Crystal record: Ca2Ni3CuGe2 (P3m1)

Ca2Ni3CuGe2 was derived from Ca2Ni3CuSi2 (P3m1) by replacing Si by Ge.

We optimised the atoms and lattice with plane-wave r2SCAN in our DFT code, keeping the symmetry. For comparison we relaxed it with the hybrid HSE06 (our DFT code), PBEsol (our DFT code) and the machine-learned potential SevenNet-0.

Computing times, on virtual CPUs of a shared AMD EPYC server
Method | k-points | One run
r2SCAN (our DFT code) | 11×11×4 | 2.1 min on 1 CPU
r2SCAN (VASP) | 11×11×4 | not given
PBEsol (our DFT code) | 11×11×4 | 78 s on 1 CPU
v2-sregTM (VASP) | 11×11×4 | not given
r2SCAN (our DFT code, second run) | 11×11×4 | 1.7 min on 8 CPUs
HSE06 (our DFT code) | 10×10×4 | 2.4 min on 8 CPUs
SevenNet-0 | n/a | under 1 s on 1 CPU
One run is the wall time to compute the 8-atom cell from scratch, at fixed geometry with those k-points, plus any analysis of its bands, orbitals and charges, which differs between methods.

The properties listed below are for a state with no moment on Ni. HSE06 tends to make a metal's bands too wide and its moments too large, so a GGA is often nearer to measurement. The density of states is a broadened average over interpolated bands, and can be 20% or more from the value at the Fermi level itself. The k-mesh alone can make changes of about 3% in the density of states, so its trend here is hardly resolved.

data_Ca2Ni3CuGe2
_symmetry_space_group_name_H-M 'P3m1'
_symmetry_Int_Tables_number 156
_cell_length_a 4.072
_cell_length_b 4.072
_cell_length_c 9.851
_cell_angle_alpha 90
_cell_angle_beta 90
_cell_angle_gamma 120
loop_
_atom_site_label
_atom_site_fract_x
_atom_site_fract_y
_atom_site_fract_z
Ge1 0.6667 0.3333 0.2444
Ge2 0.6667 0.3333 0.7264
Ca1 0 0 0.0014
Ca2 0.3333 0.6667 0.4921
Ni1 0 0 0.2817
Ni2 0 0 0.7118
Ni3 0.3333 0.6667 0.2057
Cu1 0.3333 0.6667 0.7917

Property | r2SCAN | HSE06 | PBEsol | SevenNet-0
Formation energy (eV/atom) | −0.414 | −0.423 | −0.427 | −0.436
Volume per atom (Å³) | 17.68 | 17.79 | 17.35 | 18.03
Bulk modulus (GPa) | n/a | n/a | 78 | 61
Density of states within 0.4 eV of E_F (states/eV per atom) | 0.49 | 0.38 | 0.52 | n/a
Shear modulus (GPa) | n/a | n/a | 41 | 29
Debye temperature from elasticity (K) | n/a | n/a | 349 | 295

It has no band gap in r2SCAN. It has none in HSE06 either.

At 0 K, PBEsol finds no imaginary vibration at the zone centre.